Relaxed structures: Mo3S4Te2

In Mo3S4Te2, a fraction x of the S atoms was replaced by Se. Every composition used one cell of 9 atoms with 4 of these sites, and the atoms and the lattice relaxed.

Mo3S4Te2 (Cm), relaxed in r2SCAN+rVV10 (our DFT code):
{"group": "Cm", "cell": {"a": 13.246, "b": 3.295, "c": 10.102, "beta": 123.33}, "sites": [["Mo", "2a", 0.0046, 0, 0.9929], ["Mo", "2a", 0.1705, 0.5, 0.3322], ["Mo", "2a", 0.3456, 0, 0.6704], ["S", "2a", 0.0046, 0, 0.7537], ["S", "2a", 0.1626, 0.5, 0.0878], ["S", "2a", 0.2929, 0.5, 0.7974], ["S", "2a", 0.3282, 0, 0.4197], ["Te", "2a", 0.1014, 0, 0.4816], ["Te", "2a", 0.4256, 0, 0.1303]]}

Mo3S4Te2 (Cm), relaxed in rVV10 (our DFT code):
{"group": "Cm", "cell": {"a": 13.234, "b": 3.345, "c": 10.181, "beta": 122.8}, "sites": [["Mo", "2a", 0.1538, 0.5, 0.3294], ["Mo", "2a", 0.3294, 0, 0.6679], ["Mo", "2a", 0.4951, 0.5, 0.0073], ["S", "2a", 0.1705, 0.5, 0.5807], ["S", "2a", 0.2083, 0, 0.2024], ["S", "2a", 0.336, 0, 0.9126], ["S", "2a", 0.4933, 0.5, 0.2465], ["Te", "2a", 0.0769, 0.5, 0.8697], ["Te", "2a", 0.4007, 0.5, 0.5174]]}

Mo3S4Te2 (Cm), relaxed in vdW-DF2 (VASP):
{"group": "Cm", "cell": {"a": 13.745, "b": 3.43, "c": 10.525, "beta": 123.45}, "sites": [["Mo", "2a", 0.0047, 0, 0.9919], ["Mo", "2a", 0.17, 0.5, 0.3328], ["Mo", "2a", 0.3463, 0, 0.671], ["S", "2a", 0.0035, 0, 0.7544], ["S", "2a", 0.1608, 0.5, 0.0898], ["S", "2a", 0.2956, 0.5, 0.7961], ["S", "2a", 0.3258, 0, 0.4212], ["Te", "2a", 0.103, 0, 0.4816], ["Te", "2a", 0.4263, 0, 0.1271]]}

Mo3S4Te2 (Cm), relaxed in LDA (SIESTA):
{"group": "Cm", "cell": {"a": 12.873, "b": 3.261, "c": 9.905, "beta": 122.78}, "sites": [["Mo", "2a", 0.1533, 0.5, 0.3295], ["Mo", "2a", 0.3292, 0, 0.6684], ["Mo", "2a", 0.4947, 0.5, 0.0067], ["S", "2a", 0.1686, 0.5, 0.582], ["S", "2a", 0.2099, 0, 0.2024], ["S", "2a", 0.334, 0, 0.9132], ["S", "2a", 0.4908, 0.5, 0.2461], ["Te", "2a", 0.0803, 0.5, 0.8694], ["Te", "2a", 0.4032, 0.5, 0.5163]]}

Mo3SeS3Te2 (Cm), relaxed in r2SCAN+rVV10 (our DFT code):
{"group": "Cm", "cell": {"a": 13.194, "b": 3.317, "c": 10.081, "beta": 122.37}, "sites": [["Mo", "2a", 0.0068, 0, 0.9948], ["Mo", "2a", 0.1732, 0.5, 0.3313], ["Mo", "2a", 0.3445, 0, 0.668], ["S", "2a", 0.0018, 0, 0.7514], ["S", "2a", 0.1636, 0.5, 0.0848], ["S", "2a", 0.3299, 0, 0.4181], ["Se", "2a", 0.2833, 0.5, 0.8025], ["Te", "2a", 0.1023, 0, 0.4792], ["Te", "2a", 0.4305, 0, 0.136]]}

Mo3SeS3Te2 (Cm), relaxed in rVV10 (our DFT code):
{"group": "Cm", "cell": {"a": 13.19, "b": 3.368, "c": 10.164, "beta": 121.79}, "sites": [["Mo", "2a", 0.0073, 0, 0.9947], ["Mo", "2a", 0.1735, 0.5, 0.3312], ["Mo", "2a", 0.3451, 0, 0.668], ["S", "2a", 0.0036, 0, 0.7511], ["S", "2a", 0.165, 0.5, 0.0843], ["S", "2a", 0.3312, 0, 0.4176], ["Se", "2a", 0.2815, 0.5, 0.803], ["Te", "2a", 0.1004, 0, 0.4799], ["Te", "2a", 0.4284, 0, 0.1363]]}

Mo3Se2S2Te2 (Cm), relaxed in rVV10 (our DFT code):
{"group": "Cm", "cell": {"a": 13.403, "b": 3.393, "c": 10.282, "beta": 122.12}, "sites": [["Mo", "2a", 0.0047, 0, 0.9946], ["Mo", "2a", 0.1702, 0.5, 0.3275], ["Mo", "2a", 0.3463, 0, 0.6728], ["S", "2a", 0.0018, 0, 0.7548], ["S", "2a", 0.1596, 0.5, 0.0824], ["Se", "2a", 0.2818, 0.5, 0.8031], ["Se", "2a", 0.3388, 0, 0.4161], ["Te", "2a", 0.1052, 0, 0.4799], ["Te", "2a", 0.4276, 0, 0.1347]]}

Mo3Se2S2Te2 (Cm), relaxed in vdW-DF2 (VASP):
{"group": "Cm", "cell": {"a": 13.945, "b": 3.485, "c": 10.627, "beta": 122.65}, "sites": [["Mo", "2a", 0.0042, 0, 0.9942], ["Mo", "2a", 0.17, 0.5, 0.3275], ["Mo", "2a", 0.3464, 0, 0.6734], ["S", "2a", 0.1554, 0.5, 0.0836], ["S", "2a", 0.498, 0.5, 0.756], ["Se", "2a", 0.2856, 0.5, 0.802], ["Se", "2a", 0.3352, 0, 0.4173], ["Te", "2a", 0.1095, 0, 0.4788], ["Te", "2a", 0.4316, 0, 0.1332]]}

Mo3Se2S2Te2 (Cm), relaxed in LDA (SIESTA):
{"group": "Cm", "cell": {"a": 13.077, "b": 3.306, "c": 10.019, "beta": 122.15}, "sites": [["Mo", "2a", 0.1533, 0.5, 0.3274], ["Mo", "2a", 0.3297, 0, 0.673], ["Mo", "2a", 0.4947, 0.5, 0.0049], ["S", "2a", 0.3388, 0, 0.9182], ["S", "2a", 0.4968, 0.5, 0.2453], ["Se", "2a", 0.1585, 0.5, 0.585], ["Se", "2a", 0.2205, 0, 0.1963], ["Te", "2a", 0.0748, 0.5, 0.8645], ["Te", "2a", 0.3968, 0.5, 0.5195]]}

Mo3Se3STe2 (Cm), relaxed in r2SCAN+rVV10 (our DFT code):
{"group": "Cm", "cell": {"a": 13.573, "b": 3.363, "c": 10.202, "beta": 122.29}, "sites": [["Mo", "2a", 0.1575, 0.5, 0.3279], ["Mo", "2a", 0.3283, 0, 0.6677], ["Mo", "2a", 0.4982, 0.5, 0.0088], ["S", "2a", 0.007, 0, 0.2506], ["Se", "2a", 0.1653, 0.5, 0.5821], ["Se", "2a", 0.2162, 0, 0.1949], ["Se", "2a", 0.3351, 0, 0.9222], ["Te", "2a", 0.0641, 0.5, 0.8617], ["Te", "2a", 0.3922, 0.5, 0.5181]]}

Mo3Se3STe2 (Cm), relaxed in rVV10 (our DFT code):
{"group": "Cm", "cell": {"a": 13.576, "b": 3.417, "c": 10.283, "beta": 121.63}, "sites": [["Mo", "2a", 0.1571, 0.5, 0.3276], ["Mo", "2a", 0.3282, 0, 0.6678], ["Mo", "2a", 0.4982, 0.5, 0.0092], ["S", "2a", 0.0058, 0, 0.2512], ["Se", "2a", 0.1635, 0.5, 0.5829], ["Se", "2a", 0.2182, 0, 0.194], ["Se", "2a", 0.3335, 0, 0.9234], ["Te", "2a", 0.0658, 0.5, 0.8611], ["Te", "2a", 0.3937, 0.5, 0.5169]]}

Mo3Se4Te2 (Cm), relaxed in rVV10 (our DFT code):
{"group": "Cm", "cell": {"a": 13.645, "b": 3.442, "c": 10.449, "beta": 122.26}, "sites": [["Mo", "2a", 0.1591, 0.5, 0.3303], ["Mo", "2a", 0.3308, 0, 0.6677], ["Mo", "2a", 0.4978, 0.5, 0.0049], ["Se", "2a", 0.1667, 0.5, 0.5823], ["Se", "2a", 0.2168, 0, 0.1978], ["Se", "2a", 0.3334, 0, 0.9164], ["Se", "2a", 0.4944, 0.5, 0.249], ["Te", "2a", 0.0686, 0.5, 0.8644], ["Te", "2a", 0.3965, 0.5, 0.521]]}

Mo3Se4Te2 (Cm), relaxed in vdW-DF2 (VASP):
{"group": "Cm", "cell": {"a": 14.223, "b": 3.54, "c": 10.827, "beta": 122.87}, "sites": [["Mo", "2a", 0.0021, 0, 0.9946], ["Mo", "2a", 0.1688, 0.5, 0.3329], ["Mo", "2a", 0.3409, 0, 0.6698], ["Se", "2a", 0.0018, 0, 0.7519], ["Se", "2a", 0.163, 0.5, 0.0857], ["Se", "2a", 0.2873, 0.5, 0.8008], ["Se", "2a", 0.3292, 0, 0.4192], ["Te", "2a", 0.1076, 0, 0.478], ["Te", "2a", 0.4354, 0, 0.1331]]}
